Relaxed structures from a DFT study of Ce on Si's site in Si2ON2 (Cmc21)

They can include metastable forms and reference structures, such as a clean host or a free molecule. Learned potentials proposed many of the starting structures, and made any amorphous part.

A periodic cell (CeN32O16Si31, charge -3, net moment 1 μB), relaxed in DD-RSH-CAM:
80
Lattice="8.8846 -5.5009 0 -8.8846 -5.5009 0 0 -5.5009 -9.712" pbc="T T T"
Si 3.071 -12.844 -9.707
Si -1.612 -10.208 -9.707
Si 1.571 -10.203 -9.703
Ce 1.06 -15.213 -9.589
O -4.526 -12.59 -9.63
O -0.019 -9.975 -9.494
N -2.019 -11.716 -8.965
N 2.017 -11.684 -8.953
N 6.977 -11.681 -9.019
N 2.484 -8.971 -8.961
N -2.496 -8.929 -8.97
N 6.153 -8.954 -8.946
N 1.881 -6.308 -8.893
N -5.88 -8.725 -8.829
O 8.535 -10.2 -7.987
Si -1.263 -5.999 -7.422
Si -1.56 -11.846 -7.312
Si 1.612 -11.847 -7.287
Si 2.834 -9.062 -7.282
Si 5.945 -9.097 -7.269
Si -2.743 -8.984 -7.256
Si 1.588 -6.325 -7.27
O 0.025 -12.167 -7.165
Si -5.797 -9.031 -7.223
O 4.378 -9.34 -6.979
O -4.27 -9.339 -6.814
O 0.086 -6.733 -6.797
N -1.851 -10.318 -6.569
N -2.347 -7.498 -6.574
N -2.471 -13.08 -6.539
N 2.509 -13.066 -6.49
N -6.764 -10.32 -6.523
N 1.93 -10.326 -6.533
N 2.519 -7.572 -6.509
N 6.696 -10.369 -6.422
Si -2.826 -7.413 -4.955
Si -1.54 -10.172 -4.886
Si 1.596 -10.18 -4.851
Si 2.913 -7.432 -4.872
Si 6.059 -7.442 -4.873
Si -1.601 -4.719 -4.868
Si 1.592 -4.698 -4.903
Si -6.003 -7.434 -4.849
O -4.42 -7.18 -4.66
O 0 -4.479 -4.733
O 0.027 -9.886 -4.615
O 4.488 -7.161 -4.63
N -1.932 -11.685 -4.155
N 1.948 -11.71 -4.15
N -6.485 -8.917 -4.099
N -2.467 -8.925 -4.149
N 2.525 -8.92 -4.132
N 6.484 -8.919 -4.088
N -1.983 -6.193 -4.066
N 2.016 -6.18 -4.085
Si -2.955 -9.088 -2.504
Si 2.924 -9.096 -2.462
Si -7.318 -6.285 -2.466
Si 7.263 -6.289 -2.46
Si -1.588 -6.377 -2.424
Si 1.588 -6.359 -2.427
Si -2.794 -3.577 -2.438
Si 2.764 -3.552 -2.439
O -0.03 -11.936 -2.26
O 4.513 -9.271 -2.263
O -4.543 -9.219 -2.313
O 0.004 -6.641 -2.233
N 2.086 -10.359 -1.859
N -2.314 -10.434 -1.751
N -6.564 -7.608 -1.662
N -2.492 -7.623 -1.676
N 6.559 -7.641 -1.682
N -1.969 -4.873 -1.663
N 1.946 -4.854 -1.663
N 2.463 -7.614 -1.629
O 4.585 -6.857 -0.068
Si 7.248 -4.585 -0.081
Si -2.968 -7.464 -0.017
Si -2.777 -1.888 -0.038
Si 2.769 -1.914 0

A periodic cell (CeN32O16Si31, charge -4, net moment 2 μB), relaxed in DD-RSH-CAM:
80
Lattice="8.8846 -5.5009 0 -8.8846 -5.5009 0 0 -5.5009 -9.712" pbc="T T T"
Si -2.712 -13.106 -9.707
Si 2.991 -12.925 -9.672
Si -1.591 -10.239 -9.662
Si 1.598 -10.213 -9.657
Si -2.786 -7.446 -9.656
Si 2.941 -7.419 -9.673
O -4.371 -12.637 -9.58
Si 7.11 -10.025 -9.624
O 0.009 -9.968 -9.46
N 6.906 -11.69 -8.959
N -2.011 -11.704 -8.895
N 2.015 -11.706 -8.91
N 5.848 -9.107 -8.853
N -2.484 -8.98 -8.927
N 2.549 -8.999 -8.914
N 1.976 -6.296 -8.926
N -6.151 -8.81 -8.832
Si -0.983 -5.569 -7.706
Si -1.564 -11.867 -7.266
Si 1.642 -6.33 -7.319
Si 1.6 -11.904 -7.249
Si -5.886 -9.116 -7.246
Si -2.822 -9.07 -7.21
Si 2.831 -9.106 -7.224
Si 5.858 -9.107 -7.188
O 0.019 -12.218 -7.075
O -4.363 -9.547 -6.967
O 0.069 -6.566 -6.952
O 4.34 -9.393 -6.721
N -2.511 -13.078 -6.495
N -6.8 -10.37 -6.476
N -1.87 -10.366 -6.496
N 1.91 -10.375 -6.499
N 6.891 -10.273 -6.493
N -6.356 -7.622 -6.465
N -2.554 -7.644 -6.483
N 2.472 -7.603 -6.481
Si -2.878 -7.483 -4.909
Si 2.912 -7.469 -4.85
Si 1.6 -4.761 -4.856
Si -1.573 -4.749 -4.873
Si -1.538 -10.194 -4.831
Si 1.596 -10.238 -4.813
Si -6.007 -7.506 -4.815
Si 6.069 -7.447 -4.819
O 0.019 -4.522 -4.66
O 0.036 -9.91 -4.556
O 4.486 -7.172 -4.588
O -4.457 -7.236 -4.516
N 1.919 -11.786 -4.133
N -1.915 -11.702 -4.051
N -6.462 -8.992 -4.057
N -2.459 -8.972 -4.085
N 2.549 -8.971 -4.121
N 6.512 -8.937 -4.068
N -2.02 -6.2 -4.09
N 2.01 -6.237 -4.045
Si -2.926 -9.088 -2.458
Si 2.971 -9.121 -2.456
Si -7.219 -6.359 -2.425
Si -1.645 -6.376 -2.439
Si 1.546 -6.397 -2.396
Si 7.345 -6.282 -2.354
Si -2.742 -3.561 -2.401
Si 2.833 -3.637 -2.401
O -4.49 -9.464 -2.273
O -0.042 -6.656 -2.266
O 4.557 -9.201 -2.242
O 0.058 -11.944 -2.14
N 2.219 -10.431 -1.867
N -2.669 -7.548 -1.771
N -2.064 -10.323 -1.655
N -6.433 -7.669 -1.637
N 2.405 -7.672 -1.609
N 6.586 -7.62 -1.612
N -1.937 -4.866 -1.636
N 1.947 -4.9 -1.626
Ce 0.848 -9.69 -0.143
O -1.081 -8.409 -0.147
O 4.534 -7.028 -0.002

A periodic cell (CeN32O16Si31, charge +1, net moment 1 μB), relaxed in DD-RSH-CAM:
80
Lattice="8.8846 -5.5009 0 -8.8846 -5.5009 0 0 -5.5009 -9.712" pbc="T T T"
Si -3.012 -12.863 -9.674
Si -1.545 -10.212 -9.67
Si -2.814 -7.485 -9.707
O -4.574 -12.457 -9.556
Si 6.931 -10.156 -9.53
O 0.037 -9.983 -9.47
O -0.493 -15.284 -8.96
N -7.056 -11.739 -9.017
N 2.03 -11.718 -8.977
N 2.497 -8.964 -8.983
N 2.558 -14.388 -8.942
N -2.017 -11.69 -8.909
N 6.727 -11.688 -8.853
N -2.421 -8.946 -8.906
N 6.015 -8.888 -8.894
Si 1.594 -11.871 -7.313
Si -1.557 -11.835 -7.257
Si -5.969 -9.093 -7.316
Si 2.823 -9.081 -7.289
Si 1.52 -6.317 -7.285
Si -2.831 -9.091 -7.236
Si 5.907 -9.032 -7.182
Si -1.639 -6.307 -7.237
O 0.016 -12.15 -7.138
O -4.402 -9.384 -7.052
O -0.05 -6.58 -7.119
O 4.36 -9.315 -6.885
N -6.876 -10.355 -6.558
N 1.93 -10.352 -6.572
N 2.433 -7.569 -6.562
N -2.452 -13.059 -6.467
N 2.503 -13.111 -6.547
N -1.915 -10.333 -6.47
N 6.831 -10.316 -6.481
N -2.454 -7.598 -6.46
Si 1.617 -10.216 -4.896
Si -6 -7.505 -4.9
Si 2.932 -7.444 -4.922
Si 1.603 -4.745 -4.892
Si -1.507 -10.152 -4.811
Si -2.861 -7.438 -4.81
Si 6.086 -7.386 -4.798
Si -1.558 -4.683 -4.848
O 0.031 -4.5 -4.689
O 0.068 -9.863 -4.59
O -4.443 -7.215 -4.608
O 4.496 -7.127 -4.648
N 1.924 -11.777 -4.21
N 2.613 -8.974 -4.207
N -6.394 -9.002 -4.128
N 6.561 -8.871 -4.065
N -1.998 -6.158 -4.052
N 1.994 -6.245 -4.112
N -1.893 -11.638 -4.005
N -2.41 -8.913 -4.024
Si 3.099 -9.103 -2.579
Si -7.172 -6.359 -2.534
Si 1.562 -6.412 -2.463
Si 2.861 -3.665 -2.469
Si -2.884 -9.048 -2.386
Si -1.585 -6.339 -2.399
Si -2.658 -3.517 -2.41
Si 7.406 -6.229 -2.34
O -4.447 -9.38 -2.214
O 4.642 -9.119 -2.249
O -0.012 -6.731 -2.213
O 0.138 -11.701 -2.069
N 2.375 -10.453 -1.925
N -6.488 -7.69 -1.712
N 2.384 -7.739 -1.673
N 1.981 -4.926 -1.691
N -2.521 -7.553 -1.607
N 6.689 -7.577 -1.593
N -1.896 -4.834 -1.632
N -1.979 -10.263 -1.541
Ce 0.993 -9.622 -0.545
Si 2.817 -1.979 -0.067
Si 2.954 -7.45 -0.024
O 4.506 -7.157 -0.034
Si 1.604 -4.741 -0.021

A periodic cell (CeN32O16Si31, charge +2), relaxed in DD-RSH-CAM:
80
Lattice="8.8846 -5.5009 0 -8.8846 -5.5009 0 0 -5.5009 -9.712" pbc="T T T"
Si -3.016 -12.861 -9.663
Si -1.538 -10.225 -9.666
Si -2.779 -7.491 -9.7
O -4.578 -12.458 -9.543
Si 6.932 -10.148 -9.51
O 0.04 -9.999 -9.457
O -0.446 -15.241 -9.025
N 2.018 -11.744 -8.975
N 2.499 -8.978 -8.98
N 1.792 -6.244 -9.04
N 2.494 -14.36 -8.934
N -2.018 -11.693 -8.899
N -2.394 -8.947 -8.903
N 6.021 -8.887 -8.879
N 6.738 -11.681 -8.848
Si 1.586 -11.868 -7.298
Si -5.967 -9.114 -7.251
Si 2.818 -9.081 -7.284
Si 1.509 -6.323 -7.303
Si -1.56 -11.841 -7.247
Si -2.813 -9.095 -7.241
Si 5.898 -9.034 -7.166
Si -1.642 -6.308 -7.223
O 0.016 -12.159 -7.131
O -4.401 -9.401 -7.133
O -0.057 -6.575 -7.109
O 4.351 -9.319 -6.876
N -6.885 -10.364 -6.553
N 1.926 -10.357 -6.567
N 2.427 -7.568 -6.565
N -2.457 -13.06 -6.461
N 2.498 -13.119 -6.546
N -1.914 -10.336 -6.463
N 6.832 -10.316 -6.478
N -2.462 -7.604 -6.461
Si 1.623 -10.212 -4.891
Si -5.993 -7.504 -4.887
Si 2.931 -7.443 -4.927
Si 1.592 -4.745 -4.882
Si -1.505 -10.155 -4.805
Si -2.853 -7.441 -4.807
Si 6.08 -7.39 -4.794
Si -1.561 -4.682 -4.844
O 0.026 -4.489 -4.682
O 0.073 -9.872 -4.561
O -4.436 -7.223 -4.612
O 4.49 -7.126 -4.637
N 1.952 -11.764 -4.188
N 2.617 -8.974 -4.196
N -6.387 -9.005 -4.127
N 6.553 -8.875 -4.06
N 1.987 -6.246 -4.118
N -1.895 -11.641 -4.001
N -2.402 -8.914 -4.018
N -1.99 -6.163 -4.049
Si 3.122 -9.097 -2.578
Si -7.142 -6.362 -2.516
Si 1.556 -6.402 -2.478
Si 2.874 -3.673 -2.467
Si -2.879 -9.049 -2.383
Si -1.584 -6.349 -2.396
Si -2.644 -3.526 -2.406
Si 7.407 -6.238 -2.348
O -4.435 -9.405 -2.203
O 4.654 -9.137 -2.217
O -0.008 -6.781 -2.196
O 0.153 -11.661 -2.078
N 2.351 -10.418 -1.884
N -6.472 -7.694 -1.708
N 2.397 -7.727 -1.687
N 1.982 -4.933 -1.687
N -2.518 -7.56 -1.595
N 6.701 -7.578 -1.59
N -1.875 -4.841 -1.63
N -1.926 -10.249 -1.534
Ce 0.754 -9.542 -0.85
Si 2.964 -7.396 -0.069
Si 2.81 -1.98 -0.054
O 4.52 -7.221 -0.013
Si 1.597 -4.74 -0.019

A periodic cell (CeN32O16Si31, charge -2), relaxed in DD-RSH-CAM:
80
Lattice="8.8846 -5.5009 0 -8.8846 -5.5009 0 0 -5.5009 -9.712" pbc="T T T"
Si 3.002 -12.854 -9.699
O 4.54 -12.45 -9.695
Si 1.57 -10.19 -9.705
Si 2.8 -7.425 -9.71
Ce 1.043 -15.336 -9.602
O -4.499 -12.612 -9.598
O -0.015 -9.946 -9.507
N -2.627 -14.438 -8.956
N -2.003 -11.699 -8.969
N 6.964 -11.69 -9.025
N 2.486 -8.963 -8.957
N -2.489 -8.927 -8.979
N 2 -11.668 -8.946
N 1.902 -6.297 -8.891
N 2.79 -14.251 -8.829
O 8.59 -10.252 -8.091
Si -1.295 -6.063 -7.413
Si -1.565 -11.827 -7.311
Si 1.6 -11.836 -7.28
Si 2.858 -9.071 -7.283
Si 5.98 -9.081 -7.281
Si -2.753 -8.979 -7.274
Si -5.854 -9.031 -7.215
Si 1.604 -6.341 -7.249
O 0.016 -12.143 -7.144
O 4.412 -9.348 -7.026
O -4.302 -9.3 -6.902
O 0.09 -6.733 -6.814
N -1.877 -10.305 -6.565
N -2.347 -7.486 -6.585
N -2.474 -13.065 -6.541
N 2.496 -13.061 -6.485
N -6.774 -10.333 -6.507
N 1.951 -10.324 -6.526
N 6.774 -10.338 -6.453
N 2.536 -7.582 -6.503
Si -2.819 -7.402 -4.954
Si -1.544 -10.165 -4.886
Si 1.595 -10.179 -4.852
Si 2.913 -7.434 -4.859
Si 6.054 -7.434 -4.874
Si -1.583 -4.701 -4.869
Si 1.599 -4.694 -4.881
Si -5.994 -7.429 -4.847
O -4.412 -7.169 -4.673
O 0.013 -4.458 -4.711
O 0.026 -9.892 -4.623
O 4.485 -7.159 -4.62
N -2.463 -8.913 -4.151
N -1.938 -11.675 -4.149
N 1.958 -11.704 -4.138
N -6.459 -8.915 -4.094
N 2.514 -8.923 -4.117
N 6.469 -8.917 -4.096
N -1.976 -6.178 -4.079
N 2.015 -6.182 -4.077
Si -2.932 -9.072 -2.5
Si 2.902 -9.097 -2.451
Si -7.323 -6.306 -2.47
Si 7.265 -6.293 -2.461
Si -1.586 -6.354 -2.434
Si 1.58 -6.349 -2.424
Si -2.821 -3.575 -2.446
Si 2.793 -3.556 -2.435
O -4.515 -9.238 -2.295
O -0.03 -11.974 -2.236
O 4.486 -9.295 -2.248
O 0 -6.622 -2.229
N 2.023 -10.352 -1.832
N -2.241 -10.399 -1.741
N -6.529 -7.6 -1.66
N -2.476 -7.607 -1.679
N 6.505 -7.621 -1.694
N -1.974 -4.855 -1.671
N 1.962 -4.85 -1.661
N 2.432 -7.622 -1.619
Si 7.278 -4.619 -0.073
Si -2.934 -7.451 -0.021
Si -1.601 -4.696 -0.007
Si -2.801 -1.903 -0.042

A periodic cell (CeN32O16Si31, charge -4, net moment 2 μB), relaxed in DD-RSH-CAM:
80
Lattice="8.8846 -5.5009 0 -8.8846 -5.5009 0 0 -5.5009 -9.712" pbc="T T T"
Si 2.954 -12.928 -9.658
Si -1.584 -10.234 -9.671
Si 1.604 -10.196 -9.652
Si 7.192 -10.045 -9.669
Si 2.962 -7.407 -9.668
O -4.346 -12.652 -9.574
O 4.512 -12.585 -9.645
Si -2.789 -7.447 -9.645
O 0.014 -9.952 -9.472
N 6.935 -11.701 -8.967
N -6.888 -11.779 -8.915
N -1.995 -11.697 -8.897
N 2.017 -11.685 -8.899
N 5.935 -9.11 -8.884
N -2.477 -8.984 -8.932
N 2.554 -8.981 -8.91
N 2.603 -14.307 -8.82
Si -0.922 -5.582 -7.716
Si -1.565 -11.862 -7.266
Si 1.635 -6.334 -7.305
Si 1.602 -11.888 -7.241
Si -5.924 -9.118 -7.242
Si -2.843 -9.075 -7.225
Si 2.854 -9.103 -7.224
Si 5.898 -9.116 -7.217
O 0.021 -12.193 -7.06
O -4.393 -9.551 -7.036
O 0.075 -6.623 -6.923
O 4.373 -9.402 -6.766
N -2.504 -13.086 -6.503
N -6.811 -10.373 -6.456
N -1.892 -10.366 -6.499
N 1.927 -10.363 -6.489
N 6.932 -10.275 -6.513
N -6.36 -7.616 -6.46
N -2.6 -7.649 -6.493
N 2.497 -7.601 -6.479
Si -2.89 -7.484 -4.915
Si -1.572 -4.754 -4.88
Si -1.548 -10.197 -4.837
Si 1.592 -10.23 -4.808
Si -6.012 -7.498 -4.808
Si 2.916 -7.465 -4.844
Si 6.069 -7.456 -4.828
Si 1.597 -4.756 -4.839
O 0.028 -9.915 -4.57
O 4.489 -7.178 -4.586
O 0.017 -4.522 -4.637
O -4.463 -7.233 -4.501
N 1.921 -11.774 -4.12
N -1.916 -11.711 -4.063
N -2.465 -8.971 -4.095
N 2.535 -8.962 -4.107
N 6.495 -8.949 -4.073
N -2.023 -6.205 -4.099
N -6.468 -8.98 -4.045
N 2.023 -6.23 -4.036
Si -2.92 -9.085 -2.466
Si 2.937 -9.121 -2.438
Si -7.24 -6.354 -2.418
Si -1.638 -6.37 -2.449
Si 1.552 -6.383 -2.39
Si 7.33 -6.294 -2.366
Si -2.773 -3.568 -2.404
Si 2.839 -3.624 -2.393
O -4.485 -9.451 -2.27
O -0.035 -6.626 -2.283
O 4.525 -9.241 -2.237
O 0.041 -11.992 -2.14
N 2.133 -10.404 -1.841
N -2.642 -7.553 -1.77
N -2.054 -10.321 -1.682
N 2.401 -7.662 -1.6
N -6.422 -7.649 -1.632
N 6.535 -7.613 -1.622
N -1.944 -4.862 -1.644
N 1.959 -4.889 -1.618
O -0.981 -8.359 -0.168
Ce 0.78 -9.763 -0.095
Si -2.669 -7.601 -0.001

A periodic cell (CeN32O16Si31), relaxed in HSE06:
80
Lattice="8.8846 -5.5009 0 -8.8846 -5.5009 0 0 -5.5009 -9.712" pbc="T T T"
Si -3.049 -12.863 -9.692
Si -1.557 -10.204 -9.678
O -4.591 -12.408 -9.573
Si 6.958 -10.088 -9.561
O 0.026 -9.934 -9.437
O -0.541 -14.963 -8.992
N 1.995 -11.737 -8.981
N 2.548 -8.995 -8.993
N 1.746 -6.31 -9.005
N -2.013 -11.699 -8.929
N 6.887 -11.662 -8.896
N -6.103 -8.878 -8.933
N -2.472 -8.935 -8.925
N 5.907 -8.911 -8.921
Si -1.553 -11.853 -7.275
Si 1.593 -11.894 -7.312
Si -5.905 -9.115 -7.29
Si 2.819 -9.099 -7.296
Si 1.531 -6.344 -7.337
Si -2.814 -9.092 -7.238
Si 5.874 -9.043 -7.202
Si -1.599 -6.293 -7.235
O 0.014 -12.236 -7.109
O -0.038 -6.586 -6.952
O -4.358 -9.463 -6.916
O 4.346 -9.396 -6.827
N 2.549 -13.11 -6.557
N 1.889 -10.357 -6.58
N -6.895 -10.349 -6.581
N 2.46 -7.579 -6.57
N -2.502 -13.05 -6.493
N -1.848 -10.322 -6.504
N 6.846 -10.296 -6.503
N -2.486 -7.571 -6.494
Si 1.611 -10.216 -4.894
Si -5.997 -7.506 -4.899
Si 2.914 -7.444 -4.924
Si -1.562 -4.667 -4.861
Si 1.595 -4.743 -4.909
Si -1.503 -10.148 -4.826
Si -2.865 -7.421 -4.828
Si 6.063 -7.38 -4.814
O 0.026 -4.42 -4.667
O 0.066 -9.822 -4.554
O -4.444 -7.153 -4.575
O 4.476 -7.079 -4.615
N 1.89 -11.794 -4.232
N 2.621 -8.982 -4.208
N -6.373 -9.012 -4.138
N -2.437 -8.914 -4.061
N 6.511 -8.875 -4.08
N 1.959 -6.251 -4.122
N -1.977 -6.155 -4.072
N -1.894 -11.64 -4.036
Si 3.06 -9.107 -2.56
Si -7.198 -6.4 -2.549
Si 1.559 -6.428 -2.455
Si 2.856 -3.674 -2.463
Si -2.89 -9.059 -2.408
Si -1.585 -6.349 -2.407
Si 7.391 -6.242 -2.361
Si -2.688 -3.53 -2.415
O -4.447 -9.446 -2.222
O 4.616 -9.207 -2.204
O -0.019 -6.759 -2.21
O 0.112 -11.827 -2.095
N 2.319 -10.47 -1.956
N -6.467 -7.697 -1.717
N 2.424 -7.726 -1.667
N 1.954 -4.928 -1.694
N -1.973 -10.269 -1.57
N -2.554 -7.553 -1.634
N 6.641 -7.578 -1.619
N -1.881 -4.832 -1.647
Ce 1.16 -9.889 -0.286
Si 2.996 -7.419 -0.028
O 4.542 -6.967 -0.01
Si 1.603 -4.735 -0.014
Si -2.793 -1.932 -0.001
Si 2.761 -1.936 -0.034

A periodic cell (CeN32O16Si31, charge -2, net moment 2 μB), relaxed in HSE06:
80
Lattice="8.8846 -5.5009 0 -8.8846 -5.5009 0 0 -5.5009 -9.712" pbc="T T T"
Si -2.987 -12.927 -9.708
Si -1.592 -10.204 -9.698
O -4.536 -12.496 -9.565
Si 7.178 -10.147 -9.565
O -0.006 -9.903 -9.463
N -1.982 -11.719 -8.956
N 1.963 -11.714 -8.985
N 6.854 -11.745 -8.972
N -2.539 -8.963 -8.968
N 2.527 -8.976 -9
N 1.793 -6.282 -8.987
N 6.114 -8.93 -8.919
N -6.017 -8.813 -8.896
O 8.355 -10.174 -8.252
Si -1.391 -6.097 -7.383
Si 1.598 -11.867 -7.304
Si -1.557 -11.841 -7.29
Si -5.852 -9.069 -7.275
Si 2.823 -9.07 -7.309
Si -2.77 -9.011 -7.251
Si 1.567 -6.318 -7.341
Si 5.919 -9.069 -7.218
O 0.016 -12.228 -7.112
O -4.31 -9.396 -6.858
O 4.36 -9.389 -6.925
O 0.047 -6.675 -6.846
N -6.837 -10.322 -6.569
N 1.894 -10.328 -6.572
N 2.515 -7.553 -6.567
N -2.386 -7.504 -6.556
N 2.547 -13.074 -6.538
N -2.505 -13.048 -6.514
N -1.834 -10.305 -6.545
N 6.729 -10.347 -6.418
Si -1.514 -10.151 -4.857
Si 1.609 -10.198 -4.877
Si -5.987 -7.466 -4.884
Si -2.826 -7.408 -4.914
Si 2.914 -7.429 -4.915
Si -1.586 -4.694 -4.851
Si 1.595 -4.713 -4.92
Si 6.056 -7.401 -4.837
O 0.013 -4.413 -4.686
O 0.053 -9.821 -4.574
O -4.417 -7.136 -4.621
O 4.479 -7.076 -4.605
N 1.903 -11.765 -4.21
N 2.599 -8.953 -4.196
N -1.894 -11.663 -4.101
N -6.397 -8.972 -4.133
N -2.456 -8.919 -4.11
N 6.476 -8.898 -4.089
N -1.956 -6.182 -4.062
N 1.964 -6.219 -4.12
Si 2.975 -9.117 -2.521
Si 1.568 -6.394 -2.454
Si -7.256 -6.346 -2.511
Si 2.833 -3.619 -2.459
Si -2.897 -9.097 -2.445
Si -1.587 -6.374 -2.411
Si 7.333 -6.28 -2.406
Si -2.759 -3.568 -2.435
O 0.038 -11.976 -2.164
O -4.477 -9.399 -2.249
O 4.551 -9.284 -2.222
O -0.009 -6.733 -2.193
N 2.164 -10.41 -1.934
N 2.432 -7.669 -1.671
N -6.465 -7.645 -1.711
N -2.526 -7.596 -1.655
N 6.554 -7.615 -1.672
N -1.917 -4.856 -1.664
N 1.93 -4.882 -1.697
N -2.072 -10.349 -1.645
Ce 0.99 -9.696 -0.149
O 4.513 -6.895 -0.071
Si 2.995 -7.392 -0.027
Si 1.577 -4.703 -0.016
Si -2.853 -1.948 -0.045
Si 2.767 -1.894 -0.026

A periodic cell (CeN32O16Si31), relaxed in DD-RSH-CAM:
80
Lattice="8.8846 -5.5009 0 -8.8846 -5.5009 0 0 -5.5009 -9.712" pbc="T T T"
Si -3.03 -12.875 -9.701
Si -1.56 -10.213 -9.682
O -4.577 -12.475 -9.603
Si 6.933 -10.122 -9.584
O 0.025 -9.986 -9.48
O -0.544 -15.102 -9.058
N 2.031 -11.718 -8.963
N 2.519 -8.99 -8.977
N 1.815 -6.303 -8.975
N -2.026 -11.698 -8.926
N 6.816 -11.671 -8.88
N -2.441 -8.936 -8.915
N 5.961 -8.902 -8.917
N -6.118 -8.835 -8.883
Si 1.602 -11.881 -7.304
Si -1.55 -11.844 -7.279
Si -5.897 -9.091 -7.254
Si 2.819 -9.087 -7.287
Si 1.543 -6.338 -7.32
Si -2.803 -9.083 -7.235
Si 5.891 -9.034 -7.206
Si -1.607 -6.286 -7.242
O 0.021 -12.173 -7.142
O -0.036 -6.528 -7.019
O -4.35 -9.401 -6.931
O 4.354 -9.33 -6.866
N -6.865 -10.351 -6.56
N 1.926 -10.36 -6.562
N -2.464 -13.058 -6.49
N 2.519 -13.109 -6.525
N -1.876 -10.332 -6.498
N 6.829 -10.302 -6.497
N -2.447 -7.579 -6.48
N 2.424 -7.587 -6.544
Si 1.608 -10.218 -4.887
Si -6.009 -7.505 -4.878
Si 2.913 -7.451 -4.914
Si -1.566 -4.68 -4.861
Si 1.596 -4.748 -4.896
Si -1.509 -10.161 -4.827
Si -2.866 -7.435 -4.828
Si 6.068 -7.393 -4.82
O 4.482 -7.131 -4.658
O 0.022 -4.488 -4.694
O 0.059 -9.866 -4.595
O -4.446 -7.209 -4.607
N 1.905 -11.785 -4.213
N 2.587 -8.972 -4.192
N -6.41 -9.002 -4.119
N -2.423 -8.919 -4.056
N 6.536 -8.877 -4.077
N -2.006 -6.156 -4.066
N 1.989 -6.243 -4.102
N -1.91 -11.646 -4.036
Si 3.045 -9.1 -2.557
Si -7.211 -6.38 -2.536
Si 2.843 -3.656 -2.454
Si -2.899 -9.055 -2.413
Si 1.559 -6.416 -2.445
Si -1.594 -6.34 -2.411
Si 7.383 -6.238 -2.365
Si -2.695 -3.522 -2.419
O 4.606 -9.125 -2.261
O -4.463 -9.369 -2.244
O -0.021 -6.681 -2.236
O 0.1 -11.767 -2.111
N 2.343 -10.474 -1.953
N -6.506 -7.693 -1.7
N 1.982 -4.929 -1.677
N -2.043 -10.294 -1.579
N 2.387 -7.73 -1.644
N -2.52 -7.564 -1.632
N 6.668 -7.587 -1.612
N -1.93 -4.839 -1.64
Ce 1.239 -9.896 -0.22
O 4.539 -7.047 -0.054
Si 2.993 -7.41 -0.024
Si 1.604 -4.738 -0.008
Si -2.795 -1.951 -0.005
Si 2.772 -1.952 -0.029

A periodic cell (CeN32O16Si31, charge -2, net moment 2 μB), relaxed in DD-RSH-CAM:
80
Lattice="8.8846 -5.5009 0 -8.8846 -5.5009 0 0 -5.5009 -9.712" pbc="T T T"
Si -1.599 -10.213 -9.702
O -4.531 -12.561 -9.598
Si 7.154 -10.159 -9.567
O -0.012 -9.958 -9.501
N 1.993 -11.693 -8.973
N 6.814 -11.749 -8.968
N -2.514 -8.96 -8.961
N 2.495 -8.973 -8.979
N -2.006 -11.713 -8.948
N 6.134 -8.922 -8.915
N -6.032 -8.78 -8.87
N 1.846 -6.291 -8.949
O 8.314 -10.199 -8.271
Si -1.389 -6.095 -7.395
Si 1.605 -11.857 -7.302
Si -1.558 -11.835 -7.292
Si -5.856 -9.052 -7.261
Si 2.827 -9.066 -7.298
Si 1.583 -6.321 -7.315
Si 5.93 -9.06 -7.223
Si -2.77 -9.007 -7.25
O 0.02 -12.166 -7.146
O 4.371 -9.328 -6.956
O -4.313 -9.337 -6.875
O 0.056 -6.641 -6.868
N -6.819 -10.322 -6.551
N 1.931 -10.336 -6.557
N -2.468 -13.058 -6.505
N 2.513 -13.078 -6.516
N -1.869 -10.315 -6.536
N 2.492 -7.568 -6.539
N -2.353 -7.516 -6.549
N 6.735 -10.342 -6.429
Si -1.523 -10.168 -4.857
Si 1.612 -10.203 -4.875
Si -5.986 -7.467 -4.876
Si -2.818 -7.422 -4.917
Si 2.913 -7.437 -4.901
Si -1.585 -4.706 -4.858
Si 1.596 -4.713 -4.908
Si 6.062 -7.415 -4.838
O -4.41 -7.198 -4.658
O 0.012 -4.466 -4.716
O 0.048 -9.895 -4.61
O 4.484 -7.142 -4.638
N 1.946 -11.748 -4.19
N 2.556 -8.942 -4.175
N -1.929 -11.663 -4.09
N -6.427 -8.958 -4.117
N -2.428 -8.919 -4.101
N 6.5 -8.904 -4.087
N -1.984 -6.18 -4.061
N 2.001 -6.205 -4.105
Si 2.961 -9.106 -2.513
Si -7.259 -6.336 -2.505
Si 2.831 -3.601 -2.452
Si -2.892 -9.091 -2.445
Si -1.59 -6.363 -2.417
Si 1.574 -6.375 -2.449
Si 7.325 -6.284 -2.405
Si -2.769 -3.567 -2.441
O -4.476 -9.325 -2.281
O 4.54 -9.235 -2.266
O 0.031 -11.942 -2.206
O -0.006 -6.653 -2.229
N 2.169 -10.407 -1.924
N 2.41 -7.663 -1.658
N -6.493 -7.641 -1.693
N 6.572 -7.63 -1.67
N -1.96 -4.863 -1.657
N 1.964 -4.878 -1.681
N -2.115 -10.369 -1.641
N -2.491 -7.603 -1.649
Ce 1.017 -9.715 -0.092
O 4.513 -6.955 -0.104
Si -2.852 -1.961 -0.052
Si -2.978 -7.433 0
Si 2.99 -7.384 -0.022
Si 1.575 -4.704 -0.011
Si 2.773 -1.912 -0.017
